Relaxed structures: TiSn3O6

In TiSn3O6, every Ti atom was replaced by Zr or Hf. Each began in the structure of TiSn3O6, and the atoms and the lattice relaxed within its symmetry.

TiSn3O6 (P4/mmm), unstable to distortion according to a learned potential, relaxed in LDA (SIESTA):
{"group": "P4/mmm", "cell": {"a": 3.973, "c": 7.88}, "sites": [["O", "2e", 0, 0.5, 0.5], ["O", "2f", 0, 0.5, 0], ["O", "2g", 0, 0, 0.2399], ["Sn", "1b", 0, 0, 0.5], ["Sn", "2h", 0.5, 0.5, 0.239], ["Ti", "1a", 0, 0, 0]]}

ZrSn3O6 (P4/mmm), unstable to distortion according to a learned potential, relaxed in LDA (SIESTA):
{"group": "P4/mmm", "cell": {"a": 4.088, "c": 8.091}, "sites": [["O", "2e", 0, 0.5, 0.5], ["O", "2f", 0, 0.5, 0], ["O", "2g", 0, 0, 0.2527], ["Sn", "1b", 0, 0, 0.5], ["Sn", "2h", 0.5, 0.5, 0.254], ["Zr", "1a", 0, 0, 0]]}

HfSn3O6 (P4/mmm), unstable to distortion according to a learned potential, relaxed in LDA (SIESTA):
{"group": "P4/mmm", "cell": {"a": 4.067, "c": 8.058}, "sites": [["Hf", "1a", 0, 0, 0], ["O", "2e", 0, 0.5, 0.5], ["O", "2f", 0, 0.5, 0], ["O", "2g", 0, 0, 0.2509], ["Sn", "1b", 0, 0, 0.5], ["Sn", "2h", 0.5, 0.5, 0.2522]]}

ZrSn3O6 (P4/mmm), held on the lattice of TiSn3O6, relaxed in PBEsol (VASP):
{"group": "P4/mmm", "cell": {"a": 3.993, "c": 7.93}, "sites": [["O", "2e", 0, 0.5, 0.5], ["O", "2f", 0, 0.5, 0], ["O", "2g", 0, 0, 0.2532], ["Sn", "1b", 0, 0, 0.5], ["Sn", "2h", 0.5, 0.5, 0.2531], ["Zr", "1a", 0, 0, 0]]}

ZrSn3O6 (P4/mmm), held on the lattice of TiSn3O6, relaxed in LDA (SIESTA):
{"group": "P4/mmm", "cell": {"a": 3.973, "c": 7.881}, "sites": [["O", "2e", 0, 0.5, 0.5], ["O", "2f", 0, 0.5, 0], ["O", "2g", 0, 0, 0.2526], ["Sn", "1b", 0, 0, 0.5], ["Sn", "2h", 0.5, 0.5, 0.2528], ["Zr", "1a", 0, 0, 0]]}
